Relaxed structures: Hf2Zr2S3Se5

One point defect at a time was put into Hf2Zr2S3Se5: S vacancy (site 2 of 3); Zr interstitial. The perfect cell has 48 atoms. Its lattice was held, and the atoms relaxed.

Hf2Zr2S3Se5 (P1), relaxed in r2SCAN+D3(BJ):
48
Lattice="-1.5917 7.448 6.2472 1.5917 7.448 -6.2472 -10.9879 -1.862 -6.1178" pbc="T T T"
Hf -10.144 3.724 -9.252
Hf -10.144 7.448 -9.252
Se -5.585 5.587 -9.159
S -9.062 1.862 -7.861
S -9.062 5.586 -7.861
S -9.062 9.31 -7.861
Hf -4.314 7.447 -7.745
Se -3.049 5.586 -6.326
Se -3.049 9.31 -6.326
Zr -10.922 1.862 -6.091
Se -6.383 3.725 -6.076
Zr -10.922 5.586 -6.091
Se -6.383 7.449 -6.076
Zr -10.922 9.31 -6.091
S -9.839 0 -4.7
S -9.839 3.724 -4.7
S -9.839 7.448 -4.7
S -9.839 11.172 -4.7
Zr -5.121 1.86 -4.625
Zr -5.121 5.584 -4.625
Zr -5.121 9.308 -4.625
S -0.26 7.448 -4.487
Se -3.851 3.724 -3.181
Se -3.851 7.448 -3.181
Se -3.851 11.172 -3.181
Hf -11.736 3.724 -3.005
Hf -11.736 7.448 -3.005
Se -7.177 1.863 -2.911
Se -7.177 5.587 -2.911
Se -7.177 9.311 -2.911
S -10.653 5.586 -1.614
Hf -5.905 3.723 -1.498
Hf -5.905 7.447 -1.498
Hf -5.905 11.171 -1.498
Se -1.223 1.862 -1.433
Se -1.223 5.586 -1.433
Se -1.223 9.31 -1.433
Se -1.223 13.034 -1.433
Se -4.641 5.586 -0.079
Se -4.641 9.31 -0.079
Se -7.975 3.725 0.171
Zr -12.514 5.586 0.156
Se -7.975 7.449 0.171
Zr -6.712 5.584 1.622
S -1.852 3.724 1.76
S -1.852 7.448 1.76
S -1.852 11.172 1.76
Se -5.443 7.448 3.066

Hf2Zr2S3Se5 (P1), relaxed in rVV10:
48
Lattice="-1.6087 7.5248 6.3086 1.6087 7.5248 -6.3086 -10.9663 -1.8812 -6.1425" pbc="T T T"
Hf -10.114 3.762 -9.309
Hf -10.114 7.525 -9.309
Se -5.589 5.644 -9.236
S -9.017 1.881 -7.9
S -9.017 5.643 -7.9
S -9.017 9.406 -7.9
Hf -4.289 7.525 -7.803
Se -2.998 5.643 -6.362
Se -2.998 9.406 -6.362
Zr -10.892 1.881 -6.114
Se -6.396 3.763 -6.121
Zr -10.892 5.644 -6.114
Se -6.396 7.525 -6.121
Zr -10.892 9.406 -6.114
S -9.8 0 -4.712
Zr -5.108 1.881 -4.653
S -9.8 3.762 -4.712
Zr -5.108 5.644 -4.653
S -9.8 7.524 -4.712
Zr -5.108 9.406 -4.653
S -9.8 11.287 -4.712
S -0.265 7.525 -4.535
Se -3.81 3.762 -3.194
Se -3.81 7.524 -3.194
Se -3.81 11.287 -3.194
Hf -11.723 3.762 -3
Hf -11.723 7.525 -3
Se -7.198 1.882 -2.928
Se -7.198 5.644 -2.928
Se -7.198 9.407 -2.928
S -10.625 5.643 -1.591
Hf -5.898 3.762 -1.494
Hf -5.898 7.525 -1.494
Hf -5.898 11.287 -1.494
Se -1.248 1.881 -1.447
Se -1.248 5.644 -1.447
Se -1.248 9.406 -1.447
Se -1.248 13.169 -1.447
Se -4.607 5.643 -0.054
Se -4.607 9.406 -0.054
Se -8.005 3.763 0.188
Zr -12.501 5.644 0.195
Se -8.005 7.525 0.188
Zr -6.717 5.644 1.655
S -1.873 3.763 1.774
S -1.873 7.525 1.774
S -1.873 11.287 1.774
Se -5.418 7.524 3.114

Hf2Zr2S3Se5 (P1), relaxed in r2SCAN+rVV10:
48
Lattice="-1.5927 7.4523 6.2506 1.5927 7.4523 -6.2506 -11.0013 -1.8631 -6.1227" pbc="T T T"
Hf -10.158 3.726 -9.257
Hf -10.158 7.452 -9.257
Se -5.592 5.589 -9.164
S -9.073 1.863 -7.868
S -9.073 5.589 -7.868
S -9.073 9.315 -7.868
Hf -4.319 7.453 -7.75
Se -3.053 5.588 -6.331
Se -3.053 9.314 -6.331
Zr -10.936 1.863 -6.094
Se -6.39 3.725 -6.081
Zr -10.936 5.589 -6.094
Se -6.39 7.452 -6.081
Zr -10.936 9.315 -6.094
Zr -10.936 13.041 -6.094
S -9.851 0 -4.704
S -9.851 3.726 -4.704
S -9.851 7.452 -4.704
S -9.851 11.178 -4.704
Zr -5.127 1.866 -4.629
Zr -5.127 5.592 -4.629
Zr -5.127 9.318 -4.629
S -0.261 7.452 -4.49
Se -3.856 3.725 -3.183
Se -3.856 7.451 -3.183
Se -3.856 11.177 -3.183
Hf -11.751 3.726 -3.007
Hf -11.751 7.452 -3.007
Se -7.185 1.863 -2.914
Se -7.185 5.589 -2.914
Se -7.185 9.315 -2.914
S -10.666 5.589 -1.617
Hf -5.912 3.727 -1.5
Hf -5.912 7.453 -1.5
Hf -5.912 11.18 -1.5
Se -1.224 1.863 -1.435
Se -1.224 5.589 -1.435
Se -1.224 9.316 -1.435
Se -1.224 13.042 -1.435
Se -4.646 5.588 -0.08
Se -4.646 9.314 -0.08
Se -7.983 3.725 0.17
Se -7.983 7.452 0.17
Zr -6.72 5.592 1.622
S -1.854 3.726 1.76
S -1.854 7.452 1.76
S -1.854 11.178 1.76
Se -5.449 7.451 3.067

A neutral S vacancy (site 2 of 3) in Hf2Zr2S3Se5 (P1), 48-atom cell, spin-polarized, relaxed in r2SCAN+D3(BJ):
47
Lattice="-1.5917 7.448 6.2472 1.5917 7.448 -6.2472 -10.9879 -1.862 -6.1178" pbc="T T T"
Hf -10.057 3.795 -9.33
Se -5.593 5.594 -9.16
S -9.074 5.662 -7.874
S -9.067 9.229 -7.89
S -9.059 1.925 -7.838
Hf -4.308 7.447 -7.738
Se -3.049 5.58 -6.322
Se -3.051 9.309 -6.32
Se -6.389 3.725 -6.073
Se -6.386 7.442 -6.079
Zr -10.902 5.678 -5.991
Zr -10.903 9.235 -6.005
S -9.78 3.706 -4.724
S -9.767 11.184 -4.715
Zr -5.124 1.865 -4.619
Zr -5.125 5.585 -4.622
S -9.755 7.45 -4.57
Zr -5.138 9.309 -4.63
S -0.132 7.532 -4.535
Se -3.85 3.717 -3.173
Se -3.867 7.45 -3.179
Se -3.867 11.168 -3.182
Hf -11.658 3.658 -3.069
Hf -11.705 7.454 -2.96
Se -7.184 1.856 -2.91
Se -7.18 5.58 -2.911
Se -7.187 9.312 -2.911
Hf 0.596 9.308 -2.89
S -10.649 5.518 -1.594
Se -1.272 12.906 -1.553
Hf -5.907 3.722 -1.495
Se -1.265 5.717 -1.543
Hf -5.924 7.447 -1.498
Hf -5.92 11.173 -1.497
Se -1.367 9.311 -1.352
Se -1.123 1.859 -1.302
Zr -0.039 4.031 -0.189
Zr -0.032 14.583 -0.19
Se -4.646 5.589 -0.076
Se -4.656 9.307 -0.077
Se -7.98 3.724 0.167
Se -7.991 7.448 0.176
Zr -6.717 5.587 1.623
S -1.732 3.643 1.715
S -1.829 7.462 1.791
S -1.83 11.173 1.795
Se -5.441 7.448 3.071

A neutral S vacancy (site 2 of 3) in Hf2Zr2S3Se5 (P1), 48-atom cell, spin-polarized, relaxed in rVV10:
47
Lattice="-1.6087 7.5248 6.3086 1.6087 7.5248 -6.3086 -10.9663 -1.8812 -6.1425" pbc="T T T"
Hf -10.017 3.838 -9.387
Se -5.599 5.655 -9.239
S -9.014 1.939 -7.876
S -9.026 5.717 -7.907
S -9.02 9.328 -7.921
Hf -4.281 7.524 -7.796
Se -2.997 5.636 -6.358
Se -2.999 9.405 -6.356
Se -6.402 3.766 -6.117
Se -6.398 7.519 -6.125
Zr -10.875 5.729 -6.01
Zr -10.875 9.333 -6.023
S -9.735 3.745 -4.732
Zr -5.112 5.642 -4.65
Zr -5.126 9.403 -4.66
S -9.725 11.299 -4.726
Zr -5.115 1.883 -4.648
S -9.716 7.528 -4.581
S -0.132 7.61 -4.581
Se -3.808 3.754 -3.187
Se -3.827 7.527 -3.192
Se -3.828 11.284 -3.197
Hf -11.633 3.691 -3.066
Hf -11.694 7.529 -2.958
Se -7.206 1.874 -2.927
Se -7.2 5.636 -2.927
Se -7.207 9.409 -2.928
Hf 0.611 9.404 -2.917
S -10.621 5.581 -1.571
Se -1.29 5.771 -1.556
Se -1.296 13.043 -1.565
Hf -5.898 3.759 -1.492
Hf -5.919 7.524 -1.494
Hf -5.915 11.29 -1.494
Se -1.389 9.408 -1.368
Se -1.154 1.879 -1.319
Zr -0.032 4.069 -0.19
Zr -0.026 14.739 -0.192
Se -4.613 5.648 -0.05
Se -4.626 9.404 -0.052
Se -8.009 3.763 0.182
Se -8.026 7.526 0.193
S -1.748 3.681 1.732
Zr -6.723 5.643 1.654
S -1.851 7.536 1.801
S -1.851 11.29 1.804
Se -5.416 7.526 3.118

A neutral S vacancy (site 2 of 3) in Hf2Zr2S3Se5 (P1), 48-atom cell, spin-polarized, relaxed in r2SCAN+rVV10:
47
Lattice="-1.5927 7.4523 6.2506 1.5927 7.4523 -6.2506 -11.0013 -1.8631 -6.1227" pbc="T T T"
Hf -10.07 3.796 -9.336
Se -5.599 5.598 -9.165
S -9.086 5.665 -7.879
S -9.079 9.235 -7.896
S -9.071 1.925 -7.845
Hf -4.313 7.451 -7.743
Se -3.053 5.583 -6.326
Se -3.056 9.315 -6.323
Se -6.396 3.729 -6.077
Se -6.393 7.448 -6.084
Zr -10.916 5.681 -5.998
Zr -10.917 9.241 -6.012
S -9.793 3.709 -4.726
S -9.779 11.19 -4.717
Zr -5.13 1.863 -4.623
Zr -5.132 5.585 -4.626
S -9.768 7.454 -4.573
Zr -5.144 9.311 -4.634
S -0.136 7.534 -4.538
Se -3.855 3.721 -3.175
Se -3.872 7.456 -3.181
Se -3.872 11.175 -3.184
Hf -11.673 3.66 -3.072
Hf -11.719 7.457 -2.965
Se -7.191 1.858 -2.912
Se -7.188 5.584 -2.913
Se -7.195 9.318 -2.913
Hf 0.597 9.313 -2.895
S -10.662 5.521 -1.598
Se -1.274 12.914 -1.553
Hf -5.913 3.724 -1.497
Se -1.267 5.719 -1.543
Hf -5.929 7.452 -1.5
Hf -5.926 11.179 -1.498
Se -1.368 9.316 -1.356
Se -1.125 1.859 -1.303
Zr -0.038 4.032 -0.187
Zr -0.031 14.593 -0.188
Se -4.651 5.593 -0.077
Se -4.661 9.313 -0.078
Se -7.988 3.728 0.166
Se -7.998 7.454 0.175
Zr -6.723 5.587 1.623
S -1.737 3.646 1.716
S -1.832 7.467 1.79
S -1.833 11.179 1.795
Se -5.446 7.454 3.073

A neutral Zr interstitial in Hf2Zr2S3Se5 (P1), 48-atom cell, relaxed in r2SCAN+D3(BJ):
49
Lattice="-1.5917 7.448 6.2472 1.5917 7.448 -6.2472 -10.9879 -1.862 -6.1178" pbc="T T T"
Zr -9.288 5.586 -12.281
Hf -10.176 3.666 -9.271
Hf -10.177 7.506 -9.273
Se -5.59 5.587 -9.168
S -9.061 1.86 -7.858
S -9.058 9.313 -7.861
S -9.072 5.585 -7.837
Hf -4.267 7.416 -7.798
Se -3.024 5.58 -6.335
Se -3.04 9.268 -6.324
Zr -10.944 1.84 -6.127
Se -6.396 3.678 -6.117
Se -6.392 7.496 -6.116
Zr -10.936 9.334 -6.125
Zr -8.144 5.586 -5.397
S -9.827 0.027 -4.679
S -9.827 3.747 -4.692
S -9.824 7.426 -4.691
S -9.826 11.152 -4.677
Zr -5.092 1.828 -4.583
Zr -5.077 5.587 -4.616
Zr -5.084 9.346 -4.58
S -0.238 7.45 -4.459
Se -3.825 3.717 -3.177
Se -3.82 7.444 -3.177
Se -3.813 11.194 -3.187
Hf -11.77 3.75 -2.954
Hf -11.772 7.425 -2.956
Se -7.166 1.855 -2.914
Se -7.195 5.587 -2.864
Se -7.163 9.319 -2.917
S -10.632 5.588 -1.615
Hf -5.859 3.662 -1.473
Se -1.276 5.548 -1.476
Hf -5.858 7.511 -1.476
Se -1.273 9.354 -1.474
Hf -5.86 11.202 -1.547
Se -1.24 1.838 -1.415
Se -1.238 13.058 -1.411
Se -4.641 5.582 -0.105
Se -4.632 9.34 -0.076
Zr -0.121 7.45 -0.002
Se -7.969 3.706 0.158
Se -7.969 7.465 0.154
Zr -6.728 5.588 1.566
S -1.847 3.76 1.76
S -1.925 7.45 1.81
S -1.845 11.141 1.758
Se -5.402 7.422 3.058

A neutral Zr interstitial in Hf2Zr2S3Se5 (P1), 48-atom cell, relaxed in rVV10:
49
Lattice="-1.6087 7.5248 6.3086 1.6087 7.5248 -6.3086 -10.9663 -1.8812 -6.1425" pbc="T T T"
Zr -9.24 5.642 -12.361
Hf -10.151 3.702 -9.334
Se -5.592 5.645 -9.243
S -9.02 1.882 -7.898
S -9.05 5.642 -7.882
Hf -4.23 7.49 -7.861
S -9.016 9.406 -7.9
Se -2.96 5.637 -6.374
Se -2.98 9.36 -6.355
Zr -10.922 1.855 -6.152
Se -6.389 3.707 -6.162
Se -6.385 7.581 -6.161
Zr -10.912 9.432 -6.149
Zr -8.126 5.643 -5.423
S -9.786 0.028 -4.691
S -9.809 3.784 -4.709
S -9.804 7.505 -4.709
S -9.786 11.268 -4.688
Zr -5.072 1.842 -4.604
Zr -5.039 5.645 -4.636
Zr -5.064 9.448 -4.601
S -0.246 7.527 -4.514
Se -3.775 3.75 -3.186
Se -3.768 7.525 -3.187
Hf 0.816 9.466 -3.195
Se -3.764 11.315 -3.203
Se -7.182 1.874 -2.929
Hf -11.762 3.785 -2.943
Se -7.197 5.645 -2.863
Hf -11.765 7.504 -2.947
Se -7.18 9.415 -2.932
S -10.606 5.646 -1.596
Hf -5.841 3.691 -1.461
Se -1.312 5.6 -1.498
Hf -5.839 7.597 -1.465
Se -1.308 9.456 -1.497
Hf -5.842 11.322 -1.548
Se -1.27 1.855 -1.428
Se -1.267 13.195 -1.423
Se -4.604 5.639 -0.075
Zr -0.163 7.527 -0.009
Se -4.59 9.44 -0.047
Se -7.999 3.741 0.175
Se -7.998 7.545 0.17
Zr -6.736 5.646 1.591
S -1.877 3.798 1.771
S -1.962 7.527 1.829
S -1.875 11.257 1.769
Se -5.37 7.494 3.102

A neutral Zr interstitial in Hf2Zr2S3Se5 (P1), 48-atom cell, relaxed in r2SCAN+rVV10:
49
Lattice="-1.5927 7.4523 6.2506 1.5927 7.4523 -6.2506 -11.0013 -1.8631 -6.1227" pbc="T T T"
Zr -9.304 5.588 -12.29
Hf -10.191 3.668 -9.277
Hf -10.191 7.51 -9.28
Se -5.596 5.59 -9.173
S -9.075 1.861 -7.864
S -9.071 9.318 -7.867
S -9.084 5.588 -7.843
Hf -4.271 7.421 -7.801
Se -3.026 5.583 -6.34
Se -3.043 9.274 -6.328
Zr -10.96 1.842 -6.132
Se -6.402 3.68 -6.122
Se -6.399 7.499 -6.121
Zr -10.952 9.337 -6.13
Zr -8.154 5.59 -5.4
S -9.841 0.027 -4.684
S -9.839 3.749 -4.697
S -9.835 7.431 -4.695
S -9.84 11.159 -4.681
Zr -5.097 1.829 -4.586
Zr -5.082 5.59 -4.62
Zr -5.089 9.351 -4.582
S -0.241 7.454 -4.462
Se -3.828 3.719 -3.179
Se -3.823 7.448 -3.179
Se -3.816 11.2 -3.188
Hf -11.785 3.752 -2.957
Hf -11.787 7.429 -2.96
Se -7.173 1.856 -2.917
Se -7.202 5.59 -2.866
Se -7.17 9.324 -2.919
S -10.646 5.591 -1.618
Hf -5.864 3.664 -1.474
Se -1.28 5.552 -1.478
Hf -5.863 7.515 -1.477
Se -1.277 9.358 -1.476
Hf -5.866 11.209 -1.547
Se -1.244 1.84 -1.417
Se -1.241 13.065 -1.414
Se -4.644 5.585 -0.106
Se -4.635 9.345 -0.077
Zr -0.121 7.454 -0.002
Se -7.976 3.708 0.158
Se -7.975 7.469 0.154
Zr -6.733 5.591 1.568
S -1.852 3.762 1.761
S -1.928 7.454 1.81
S -1.85 11.147 1.759
Se -5.407 7.427 3.06
